Relaxed structures: SnCdTe2

Films of SnCdTe2 with (11-20) faces were cut to different thicknesses. Each has the bulk's composition, and bare surfaces. Indices refer to the conventional cell of the ordered crystal (R-3m). On the cubic axes of the simpler crystal in which Cd and Sn aren't told apart, (11-20) is of the type {110}. The in-plane lattice was held at the bulk's, and all atoms relaxed.

SnCdTe2 (R-3m), relaxed in PBEsol (GPAW):
{"group": "R-3m", "cell": {"a": 4.353, "c": 20.975}, "sites": [["Cd", "3a", 0, 0, 0], ["Sn", "3b", 0, 0, 0.5], ["Te", "6c", 0, 0, 0.2542]]}

The (11-20) surface of SnCdTe2 (R-3m), 4.4 Å film, relaxed in PBEsol (GPAW):
8
Lattice="7.4296 -0.0011 0 -2.5492 7.0953 0 0 0 15.1833" pbc="T T F"
Te 1.149 2.12 6.347
Te 3.732 4.974 6.347
Sn 3.715 -0.001 6.677
Cd -1.275 3.548 7.449
Cd 0 0 7.734
Sn 2.44 3.547 8.506
Te 5.006 1.426 8.837
Te -0.126 5.668 8.837

The (11-20) surface of SnCdTe2 (R-3m), 6.5 Å film, relaxed in PBEsol (GPAW):
12
Lattice="7.4296 -0.0011 0 -2.5492 7.0953 0 0 0 17.3665" pbc="T T F"
Sn 3.715 -0.001 6.434
Te 0.971 1.842 6.559
Te 3.91 5.252 6.559
Cd -1.275 3.548 6.849
Cd 0 0 8.683
Te 4.767 1.584 8.683
Sn 2.44 3.547 8.683
Te 0.114 5.51 8.683
Cd -1.275 3.548 10.518
Te 0.971 1.842 10.807
Te 3.91 5.252 10.807
Sn 3.715 -0.001 10.932

The (11-20) surface of SnCdTe2 (R-3m), 8.7 Å film, relaxed in PBEsol (GPAW):
16
Lattice="7.4296 -0.0011 0 -2.5492 7.0953 0 0 0 19.5498" pbc="T T F"
Te 1.084 1.989 6.177
Te 3.797 5.106 6.177
Sn 3.715 -0.001 6.651
Cd -1.275 3.548 6.999
Cd 0 0 7.839
Sn 2.44 3.547 8.294
Te 5.005 1.609 8.708
Te -0.124 5.485 8.708
Te 1.15 1.937 10.842
Te 3.73 5.157 10.842
Sn 3.715 -0.001 11.256
Cd -1.275 3.548 11.711
Cd 0 0 12.551
Sn 2.44 3.547 12.898
Te 5.071 1.558 13.373
Te -0.191 5.536 13.373
